Relaxed structures: SrCa2PbTe4

In SrCa2PbTe4, a fraction x of the Te atoms was replaced by Se. Every composition used one cell of 8 atoms with 4 of these sites, and the atoms and the lattice relaxed.

SrCa2PbTe4 (P2/m), relaxed in AM05 (Quantum ESPRESSO):
{"group": "P2/m", "cell": {"a": 7.888, "b": 4.557, "c": 7.919, "beta": 109.44}, "sites": [["Ca", "1f", 0, 0.5, 0.5], ["Ca", "1g", 0.5, 0, 0.5], ["Pb", "1e", 0.5, 0.5, 0], ["Sr", "1a", 0, 0, 0], ["Te", "2m", 0.2498, 0, 0.7405], ["Te", "2n", 0.2565, 0.5, 0.2613]]}

SrCa2PbTe4 (P2/m), relaxed in r2SCAN-L (VASP):
{"group": "P2/m", "cell": {"a": 7.94, "b": 4.587, "c": 7.973, "beta": 109.43}, "sites": [["Ca", "1f", 0, 0.5, 0.5], ["Ca", "1g", 0.5, 0, 0.5], ["Pb", "1e", 0.5, 0.5, 0], ["Sr", "1a", 0, 0, 0], ["Te", "2m", 0.2482, 0, 0.7387], ["Te", "2n", 0.2558, 0.5, 0.2623]]}

SrCa2PbTe3Se (Pm), relaxed in PBEsol (our DFT code):
{"group": "Pm", "cell": {"a": 7.726, "b": 4.474, "c": 7.765, "beta": 109.29}, "sites": [["Ca", "1a", 0.4895, 0, 0.5088], ["Ca", "1b", 0.0154, 0.5, 0.5136], ["Pb", "1b", 0.4982, 0.5, 0.9962], ["Se", "1a", 0.2421, 0, 0.7336], ["Sr", "1a", 0.0081, 0, 0.992], ["Te", "1a", 0.7476, 0, 0.2571], ["Te", "1b", 0.2555, 0.5, 0.2619], ["Te", "1b", 0.7435, 0.5, 0.7367]]}

SrCa2PbTe3Se (Pm), relaxed in AM05 (Quantum ESPRESSO):
{"group": "Pm", "cell": {"a": 7.762, "b": 4.496, "c": 7.8, "beta": 109.24}, "sites": [["Ca", "1a", 0.4887, 0, 0.5088], ["Ca", "1b", 0.0164, 0.5, 0.5143], ["Pb", "1b", 0.5001, 0.5, 0.9978], ["Se", "1a", 0.2416, 0, 0.7331], ["Sr", "1a", 0.008, 0, 0.9915], ["Te", "1a", 0.7469, 0, 0.2565], ["Te", "1b", 0.2554, 0.5, 0.2613], ["Te", "1b", 0.743, 0.5, 0.7366]]}

SrCa2PbTe3Se (Pm), relaxed in r2SCAN-L (VASP):
{"group": "Pm", "cell": {"a": 7.812, "b": 4.521, "c": 7.853, "beta": 109.22}, "sites": [["Ca", "1a", 0.4888, 0, 0.5087], ["Ca", "1b", 0.016, 0.5, 0.5141], ["Pb", "1b", 0.5003, 0.5, 0.9984], ["Se", "1a", 0.2402, 0, 0.7313], ["Sr", "1a", 0.0081, 0, 0.9912], ["Te", "1a", 0.7487, 0, 0.258], ["Te", "1b", 0.2547, 0.5, 0.2623], ["Te", "1b", 0.7434, 0.5, 0.7359]]}

SrCa2PbTe2Se2 (P2/m), relaxed in PBEsol (our DFT code):
{"group": "P2/m", "cell": {"a": 7.616, "b": 4.413, "c": 7.654, "beta": 109.24}, "sites": [["Ca", "1f", 0, 0.5, 0.5], ["Ca", "1g", 0.5, 0, 0.5], ["Pb", "1e", 0.5, 0.5, 0], ["Se", "2m", 0.2468, 0, 0.7386], ["Sr", "1a", 0, 0, 0], ["Te", "2n", 0.2561, 0.5, 0.2631]]}

SrCa2PbTe2Se2 (P2/m), relaxed in AM05 (Quantum ESPRESSO):
{"group": "P2/m", "cell": {"a": 7.65, "b": 4.434, "c": 7.687, "beta": 109.21}, "sites": [["Ca", "1f", 0, 0.5, 0.5], ["Ca", "1g", 0.5, 0, 0.5], ["Pb", "1e", 0.5, 0.5, 0], ["Se", "2m", 0.247, 0, 0.739], ["Sr", "1a", 0, 0, 0], ["Te", "2n", 0.2563, 0.5, 0.2628]]}

SrCa2PbTe2Se2 (P2/m), relaxed in r2SCAN-L (VASP):
{"group": "P2/m", "cell": {"a": 7.696, "b": 4.457, "c": 7.735, "beta": 109.21}, "sites": [["Ca", "1f", 0, 0.5, 0.5], ["Ca", "1g", 0.5, 0, 0.5], ["Pb", "1e", 0.5, 0.5, 0], ["Se", "2m", 0.2454, 0, 0.737], ["Sr", "1a", 0, 0, 0], ["Te", "2n", 0.2558, 0.5, 0.2637]]}

SrCa2PbTeSe3 (Pm), relaxed in PBEsol (our DFT code):
{"group": "Pm", "cell": {"a": 7.485, "b": 4.321, "c": 7.53, "beta": 109.26}, "sites": [["Ca", "1a", 0.4865, 0, 0.4876], ["Ca", "1b", 0.0064, 0.5, 0.4958], ["Pb", "1b", 0.4996, 0.5, 0.0028], ["Se", "1a", 0.2455, 0, 0.7364], ["Se", "1a", 0.7533, 0, 0.2618], ["Se", "1b", 0.2527, 0.5, 0.2656], ["Sr", "1a", 0.0133, 0, 0.0119], ["Te", "1b", 0.7428, 0.5, 0.738]]}

SrCa2PbTeSe3 (Pm), relaxed in AM05 (Quantum ESPRESSO):
{"group": "Pm", "cell": {"a": 7.517, "b": 4.34, "c": 7.561, "beta": 109.27}, "sites": [["Ca", "1a", 0.4862, 0, 0.4875], ["Ca", "1b", 0.0067, 0.5, 0.496], ["Pb", "1b", 0.5002, 0.5, 0.0028], ["Se", "1a", 0.2457, 0, 0.7367], ["Se", "1a", 0.7529, 0, 0.2614], ["Se", "1b", 0.2526, 0.5, 0.2654], ["Sr", "1a", 0.0133, 0, 0.0119], ["Te", "1b", 0.7425, 0.5, 0.7382]]}

SrCa2PbTeSe3 (Pm), relaxed in r2SCAN-L (VASP):
{"group": "Pm", "cell": {"a": 7.56, "b": 4.363, "c": 7.607, "beta": 109.25}, "sites": [["Ca", "1a", 0.4865, 0, 0.4878], ["Ca", "1b", 0.0065, 0.5, 0.4961], ["Pb", "1b", 0.5002, 0.5, 0.0025], ["Se", "1a", 0.2442, 0, 0.7346], ["Se", "1a", 0.7542, 0, 0.263], ["Se", "1b", 0.2523, 0.5, 0.2664], ["Sr", "1a", 0.0133, 0, 0.012], ["Te", "1b", 0.7429, 0.5, 0.7375]]}

SrCa2PbSe4 (P2/m), relaxed in PBEsol (our DFT code):
{"group": "P2/m", "cell": {"a": 7.354, "b": 4.25, "c": 7.4, "beta": 109.38}, "sites": [["Ca", "1f", 0, 0.5, 0.5], ["Ca", "1g", 0.5, 0, 0.5], ["Pb", "1e", 0.5, 0.5, 0], ["Se", "2m", 0.2456, 0, 0.7362], ["Se", "2n", 0.2547, 0.5, 0.2635], ["Sr", "1a", 0, 0, 0]]}

SrCa2PbSe4 (P2/m), relaxed in AM05 (Quantum ESPRESSO):
{"group": "P2/m", "cell": {"a": 7.384, "b": 4.267, "c": 7.429, "beta": 109.38}, "sites": [["Ca", "1f", 0, 0.5, 0.5], ["Ca", "1g", 0.5, 0, 0.5], ["Pb", "1e", 0.5, 0.5, 0], ["Se", "2m", 0.246, 0, 0.7366], ["Se", "2n", 0.2548, 0.5, 0.2632], ["Sr", "1a", 0, 0, 0]]}

SrCa2PbSe4 (P2/m), relaxed in r2SCAN-L (VASP):
{"group": "P2/m", "cell": {"a": 7.426, "b": 4.289, "c": 7.472, "beta": 109.35}, "sites": [["Ca", "1f", 0, 0.5, 0.5], ["Ca", "1g", 0.5, 0, 0.5], ["Pb", "1e", 0.5, 0.5, 0], ["Se", "2m", 0.2448, 0, 0.7349], ["Se", "2n", 0.2545, 0.5, 0.2643], ["Sr", "1a", 0, 0, 0]]}
